Hf2MnIr2NiAl2 (P-4m2)

Hf2MnIr2NiAl2 was built from Hf2FeIr2NiAl2 (P-4m2) by replacing Fe by Mn.

We optimised the atoms and lattice with plane-wave r2SCAN in our DFT code, keeping the symmetry. For comparison we relaxed it with the hybrid HSE06 (our DFT code) and PBEsol (our DFT code).

Computing times, on virtual CPUs of a shared AMD EPYC server
Method | k-points | One run
r2SCAN (our DFT code) | 8×8×6 | 92 s on 1 CPU
PBEsol (our DFT code) | 8×8×6 | 64 s on 1 CPU
r2SCAN (our DFT code, second run) | 8×8×6 | 54 s on 1 CPU
HSE06 (our DFT code) | 7×7×5 | 98 s on 4 CPUs
HSE06 (VASP) | 8×8×6 | not given
PBEsol+DMFT (w2dynamics) | 10×10×6 | not given
One run is the wall time to compute the 8-atom cell from scratch, at fixed geometry with those k-points, plus any analysis of its bands, orbitals and charges, which differs between methods. HSE06 (VASP) takes its exact exchange from every second k-point along each axis. DMFT's k-points and times are for primitive cells, which can have fewer atoms, and one run covers its bands and all the iterations of its loop.

The properties listed below are for a state with no moment on Mn or Ni. The formation energy's elemental references include antiferromagnetic fcc Mn. HSE06 tends to make a metal's bands too wide and its moments too large, so a GGA is often nearer to measurement. The density of states is a broadened average over interpolated bands, and can be 20% or more from the value at the Fermi level itself.

{"space_group": "P-4m2 (No. 115)", "abc_angstrom": [4.361, 4.361, 6.198], "angles": [90, 90, 90], "sites": [["Al", "2g", 0.5, 0, 0.2426], ["Mn", "1a", 0, 0, 0], ["Ni", "1c", 0.5, 0.5, 0.5], ["Hf", "2g", 0, 0.5, 0.248], ["Ir", "1b", 0.5, 0.5, 0], ["Ir", "1d", 0, 0, 0.5]]}

Property | Method and value
Formation energy (eV/atom) | r2SCAN gives −0.770, HSE06 gives −0.706, PBEsol gives −0.738
Volume per atom (Å³) | r2SCAN gives 14.74, HSE06 gives 14.75, PBEsol gives 14.55
Bulk modulus (GPa) | r2SCAN gives 206, HSE06 gives 203, PBEsol gives 208
Density of states at E_F (states/eV per atom) | r2SCAN gives 0.44, HSE06 gives 0.26, PBEsol gives 0.51
Shear modulus (GPa) | r2SCAN gives 86, PBEsol gives 84
Debye temperature from elasticity (K) | r2SCAN gives 353, PBEsol gives 347

It has no band gap in r2SCAN. It has none in HSE06 either. Dynamical mean-field theory (PBEsol+DMFT in w2dynamics; U = 6 eV and J = 0.76 eV on Mn d; U = 8.5 eV and J = 0.93 eV on Ni d) describes the paramagnet at 600 K. Such results depend on U and J. The paramagnet is a Fermi liquid. It has a mass enhancement of 1.4 and no large unscreened d moment.

At 0 K, PBEsol finds no imaginary vibration at the zone centre.